Relaxed structures from a DFT study of interstitial Mg in Si2CN4 (Aea2)

They can include metastable forms and reference structures, such as a clean host or a free molecule. Learned potentials proposed many of the starting structures, and made any amorphous part.

A periodic cell (C12MgN48Si24, charge -4), relaxed in DD-RSH-CAM:
85
Lattice="10.9346 0 0 5.4673 -6.963 -7.2743 5.4673 6.963 -7.2743" pbc="T T T"
C 21.264 0.059 -13.91
C 20.061 0.102 -12.721
N 19.617 1.276 -12.379
N 19.698 -1.049 -12.241
N 13.896 -1.178 -11.855
C 13.672 -0.007 -11.904
N 13.429 1.161 -11.896
Si 13.142 -4.128 -9.686
Si 15.93 -2.867 -9.674
Si 10.416 -2.772 -9.69
Si 16.996 2.804 -9.726
Si 11.478 2.869 -9.692
Si 14.246 4.14 -9.719
Si 7.773 -4.204 -9.618
Si 8.744 4.271 -9.635
N 10.762 -1.123 -9.507
C 10.959 0.048 -9.525
C 16.47 -0.03 -9.456
N 11.174 1.217 -9.504
N 16.254 -1.204 -9.434
N 16.678 1.145 -9.421
N 11.673 -3.66 -8.953
N 15.745 3.75 -8.95
N 17.133 -3.823 -8.899
N 14.404 -3.228 -8.931
N 8.924 -3.103 -8.905
N 7.526 3.238 -8.923
N 12.991 3.229 -8.94
N 10.249 3.757 -8.94
N 10.6 -5.669 -7.511
Si 11.327 -4.21 -7.32
Si 14.14 -2.847 -7.268
Si 13.098 2.84 -7.256
Si 7.689 2.871 -7.257
Si 15.847 4.208 -7.267
Si 10.408 4.3 -7.289
N 10.523 5.946 -7.292
Si 5.926 -4.229 -7.22
Si 8.739 -2.805 -7.221
N 16.111 5.874 -7.201
N 5.502 -5.846 -7.116
N 13.806 -1.188 -7.094
C 13.572 -0.016 -7.118
N 7.977 1.204 -7.051
N 13.362 1.156 -7.139
N 8.315 -1.158 -7
C 8.165 0.024 -7.038
N 12.897 -3.801 -6.569
N 7.476 -3.772 -6.499
N 15.673 -3.151 -6.503
N 10.238 -3.146 -6.471
N 6.189 3.283 -6.503
N 11.64 3.304 -6.475
N 14.399 3.652 -6.513
N 8.927 3.771 -6.49
Si 13.288 -4.28 -4.926
Si 14.253 4.263 -4.884
Si 7.692 -4.131 -4.84
Si 4.914 -2.792 -4.832
Si 10.525 -2.711 -4.795
Si 11.525 2.712 -4.781
Si 6.02 2.874 -4.845
Si 8.798 4.133 -4.828
C 5.485 0.037 -4.668
N 5.681 1.212 -4.684
N 5.298 -1.139 -4.622
N 11.232 1.12 -4.564
N 10.819 -1.158 -4.452
N 11.717 -3.902 -4.131
N 6.182 -3.714 -4.087
N 8.948 -3.236 -4.09
N 3.417 -3.118 -4.058
N 7.538 3.206 -4.087
N 4.803 3.776 -4.068
N 10.28 3.757 -4.061
N 13.051 3.269 -4.032
C 11.118 -0.005 -3.859
N 8.398 -1.175 -2.232
C 8.182 -0.003 -2.241
N 7.942 1.167 -2.212
N 2.903 -1.094 -1.924
N 2.664 1.17 -1.869
Mg 11.782 -0.055 -1.714
C 3.364 0.086 -1.547
C 4.659 0.123 -0.508

A periodic cell (C12MgN48Si24, charge -4), relaxed in DD-RSH-CAM:
85
Lattice="10.9346 0 0 5.4673 -6.963 -7.2743 5.4673 6.963 -7.2743" pbc="T T T"
C 21.258 0.059 -13.88
C 20.048 0.099 -12.712
N 19.604 1.274 -12.379
N 19.685 -1.051 -12.234
N 13.899 -1.173 -11.866
C 13.685 0 -11.908
N 13.447 1.17 -11.886
Si 13.132 -4.116 -9.69
Si 15.927 -2.874 -9.67
Si 10.406 -2.773 -9.694
Si 16.991 2.796 -9.72
Si 11.466 2.873 -9.696
Si 14.242 4.147 -9.711
Si 7.782 -4.248 -9.608
Si 8.724 4.29 -9.63
N 10.753 -1.121 -9.519
C 10.961 0.048 -9.535
C 16.447 -0.034 -9.469
N 11.188 1.215 -9.509
N 16.248 -1.21 -9.448
N 16.633 1.145 -9.434
N 11.668 -3.654 -8.959
N 15.746 3.761 -8.952
N 17.126 -3.832 -8.903
N 14.398 -3.223 -8.935
N 8.914 -3.099 -8.914
N 7.524 3.2 -8.937
N 12.987 3.235 -8.947
N 10.237 3.753 -8.95
N 10.59 -5.661 -7.465
Si 11.321 -4.231 -7.328
Si 14.139 -2.846 -7.271
Si 13.096 2.849 -7.266
Si 7.687 2.867 -7.266
Si 15.846 4.205 -7.262
Si 10.396 4.334 -7.311
N 10.566 5.956 -7.285
Si 5.931 -4.228 -7.221
Si 8.735 -2.807 -7.234
N 16.119 5.872 -7.172
N 5.518 -5.852 -7.067
N 13.81 -1.179 -7.103
C 13.572 -0.009 -7.122
N 13.346 1.161 -7.13
N 8.319 -1.16 -6.989
C 8.155 0.02 -7.034
N 7.965 1.198 -7.042
N 12.894 -3.791 -6.568
N 7.476 -3.765 -6.498
N 15.671 -3.154 -6.507
N 10.243 -3.122 -6.485
N 6.185 3.278 -6.508
N 11.638 3.317 -6.49
N 14.394 3.657 -6.518
N 8.927 3.757 -6.495
Si 13.29 -4.275 -4.931
Si 14.246 4.263 -4.884
Si 7.689 -4.128 -4.842
Si 4.906 -2.792 -4.833
Si 10.515 -2.774 -4.816
Si 11.535 2.791 -4.812
Si 6.015 2.87 -4.848
Si 8.79 4.136 -4.844
C 5.479 0.036 -4.667
N 5.683 1.21 -4.688
N 5.291 -1.14 -4.628
N 11.231 1.152 -4.645
N 10.851 -1.19 -4.454
N 11.707 -3.895 -4.129
N 6.183 -3.711 -4.09
N 8.95 -3.222 -4.089
N 3.409 -3.121 -4.067
C 11.104 0.006 -4.119
N 7.533 3.213 -4.093
N 10.27 3.746 -4.061
N 4.794 3.773 -4.074
N 13.038 3.271 -4.038
N 8.425 -1.161 -2.243
C 8.188 0.009 -2.245
N 7.953 1.178 -2.224
N 2.854 -1.145 -1.799
N 2.638 1.165 -1.831
C 3.469 0.081 -1.503
Mg 1.062 -0.12 -1.391
C 4.627 0.126 -0.53

A periodic cell (C12MgN48Si24, charge -4), relaxed in r2SCAN:
85
Lattice="10.9346 0 0 5.4673 -6.963 -7.2743 5.4673 6.963 -7.2743" pbc="T T T"
C 21.286 0.054 -13.889
C 20.075 0.109 -12.703
N 19.666 1.308 -12.354
N 19.653 -1.034 -12.212
C 13.659 -0.014 -11.88
N 13.443 1.173 -11.861
N 13.853 -1.204 -11.822
Si 13.143 -4.129 -9.7
Si 15.931 -2.871 -9.689
Si 10.414 -2.773 -9.703
Si 16.993 2.802 -9.74
Si 11.476 2.874 -9.706
Si 14.249 4.133 -9.732
Si 7.766 -4.205 -9.643
Si 8.738 4.276 -9.646
N 10.783 -1.138 -9.471
C 10.95 0.052 -9.5
N 11.134 1.239 -9.468
N 16.284 -1.224 -9.402
C 16.47 -0.032 -9.432
N 16.648 1.163 -9.384
N 11.667 -3.677 -8.972
N 14.398 -3.209 -8.953
N 7.539 3.209 -8.95
N 13.002 3.202 -8.962
N 10.263 3.796 -8.962
N 15.755 3.762 -8.969
N 17.126 -3.843 -8.923
N 8.908 -3.084 -8.934
N 10.569 -5.643 -7.487
Si 11.336 -4.2 -7.324
Si 14.147 -2.859 -7.279
Si 13.1 2.839 -7.271
Si 7.696 2.869 -7.275
Si 15.855 4.202 -7.281
Si 10.412 4.311 -7.297
N 10.559 5.959 -7.256
Si 5.939 -4.228 -7.236
Si 8.741 -2.811 -7.24
N 16.15 5.861 -7.197
N 5.524 -5.844 -7.101
N 13.771 -1.215 -7.069
C 13.563 -0.025 -7.1
N 13.374 1.164 -7.111
N 8.275 -1.184 -6.974
C 8.161 0.016 -7.023
N 8.006 1.215 -7.029
N 12.911 -3.828 -6.582
N 7.494 -3.8 -6.522
N 10.255 -3.11 -6.494
N 15.694 -3.131 -6.528
N 6.187 3.259 -6.526
N 11.634 3.298 -6.498
N 14.395 3.668 -6.534
N 8.923 3.788 -6.51
Si 13.285 -4.274 -4.923
Si 7.69 -4.132 -4.854
Si 6.02 2.875 -4.859
Si 14.249 4.274 -4.898
Si 4.908 -2.797 -4.846
Si 10.523 -2.709 -4.807
Si 11.528 2.716 -4.8
Si 8.8 4.127 -4.841
C 5.477 0.035 -4.652
N 5.641 1.229 -4.66
N 5.319 -1.159 -4.595
N 11.22 1.13 -4.542
N 10.83 -1.159 -4.435
N 11.698 -3.926 -4.154
N 6.171 -3.734 -4.109
N 8.938 -3.216 -4.115
N 3.397 -3.085 -4.075
N 7.552 3.17 -4.112
N 13.061 3.259 -4.059
N 4.814 3.807 -4.091
N 10.296 3.78 -4.087
C 11.108 0 -3.823
N 8.368 -1.199 -2.2
C 8.183 -0.008 -2.218
N 7.963 1.179 -2.177
N 2.866 -1.107 -1.904
N 2.672 1.178 -1.886
Mg 11.785 -0.078 -1.693
C 3.362 0.086 -1.542
C 4.655 0.129 -0.494

A periodic cell (C12MgN48Si24, charge -3, atomic moments summing to 0.5 μB), relaxed in r2SCAN:
85
Lattice="10.9346 0 0 5.4673 -6.963 -7.2743 5.4673 6.963 -7.2743" pbc="T T T"
C 16.404 0.006 -14.274
C 21.158 0.024 -13.669
C 20.042 0.079 -12.661
N 19.61 1.288 -12.253
N 19.499 -1.05 -12.149
N 13.833 -1.236 -11.844
C 13.664 -0.042 -11.841
N 13.506 1.153 -11.777
Si 7.651 -4.26 -9.681
Si 13.123 -4.16 -9.676
Si 15.897 -2.884 -9.663
Si 10.359 -2.84 -9.689
Si 11.427 2.83 -9.675
Si 16.977 2.776 -9.694
Si 14.231 4.101 -9.683
Si 8.676 4.265 -9.671
N 16.252 -1.236 -9.47
C 16.424 -0.043 -9.454
N 10.713 -1.195 -9.392
C 10.866 0.003 -9.435
N 11.035 1.199 -9.393
N 16.575 1.152 -9.37
N 11.614 -3.775 -8.936
N 17.075 -3.84 -8.883
N 8.873 -3.248 -8.917
N 14.356 -3.205 -8.941
N 7.549 3.124 -8.938
N 12.972 3.162 -8.946
N 10.238 3.838 -8.935
N 15.752 3.767 -8.943
Si 11.482 -4.127 -7.255
Si 14.214 -2.825 -7.26
Si 7.659 2.788 -7.264
Si 13.114 2.806 -7.263
Si 10.382 4.16 -7.257
Si 5.899 -4.297 -7.188
Si 8.693 -2.896 -7.25
Si 15.849 4.195 -7.226
N 13.905 -1.177 -7.087
C 13.615 -0.013 -7.076
N 11.157 -5.774 -7.013
N 8.329 -1.248 -7.002
C 8.18 -0.051 -7.023
N 8.035 1.148 -6.982
N 13.308 1.148 -7.036
N 5.505 -5.866 -6.876
N 5.24 5.797 -6.944
N 10.706 5.787 -6.925
N 7.484 -3.861 -6.492
N 12.955 -3.702 -6.515
N 10.226 -3.218 -6.499
N 15.718 -3.135 -6.503
N 6.158 3.165 -6.518
N 11.608 3.202 -6.512
N 14.369 3.65 -6.517
N 8.886 3.741 -6.498
Si 13.323 -4.28 -4.881
Si 14.212 4.283 -4.886
Si 7.656 -4.18 -4.821
Si 10.471 -2.902 -4.82
Si 4.931 -2.811 -4.821
Si 5.972 2.812 -4.844
Si 11.508 2.818 -4.832
Si 8.734 4.089 -4.824
N 5.478 -1.226 -4.58
N 10.822 -1.246 -4.573
C 5.5 -0.019 -4.595
C 10.998 -0.047 -4.627
N 5.639 1.177 -4.614
N 11.141 1.153 -4.645
N 11.695 -3.914 -4.113
N 6.15 -3.803 -4.07
N 8.923 -3.238 -4.083
N 3.411 -3.084 -4.07
N 7.504 3.144 -4.081
N 12.986 3.258 -4.072
N 10.239 3.718 -4.07
N 4.773 3.761 -4.076
C 2.968 0.003 -2.642
N 8.378 -1.22 -2.192
C 8.193 -0.029 -2.186
N 2.333 1.057 -2.057
N 8.004 1.163 -2.144
N 2.665 -1.158 -1.95
Mg 1.256 -0.179 -0.768
